Relaxed structures: V3Si

In V3Si, every V atom was replaced by Mo or Ta. Each began in the structure of V3Si, and the atoms and the lattice relaxed within its symmetry.

V3Si (Pm-3n), relaxed in PBE+rVV10L (VASP):
{"group": "Pm-3n", "cell": {"a": 4.691}, "sites": [["Si", "2a", 0, 0, 0], ["V", "6c", 0, 0.5, 0.25]]}

Mo3Si (Pm-3n), relaxed in PBE+rVV10L (VASP):
{"group": "Pm-3n", "cell": {"a": 4.898}, "sites": [["Mo", "6c", 0, 0.5, 0.25], ["Si", "2a", 0, 0, 0]]}

Ta3Si (Pm-3n), relaxed in PBE+rVV10L (VASP):
{"group": "Pm-3n", "cell": {"a": 5.115}, "sites": [["Si", "2a", 0, 0, 0], ["Ta", "6c", 0, 0.5, 0.25]]}

Ta3Si (Pm-3n), held on the lattice of V3Si, relaxed in PBEsol (our DFT code):
{"group": "Pm-3n", "cell": {"a": 4.649}, "sites": [["Si", "2a", 0, 0, 0], ["Ta", "6c", 0, 0.5, 0.25]]}

Ta3Si (Pm-3n), held on the lattice of V3Si, relaxed in PBE+rVV10L (VASP):
{"group": "Pm-3n", "cell": {"a": 4.69}, "sites": [["Si", "2a", 0, 0, 0], ["Ta", "6c", 0, 0.5, 0.25]]}
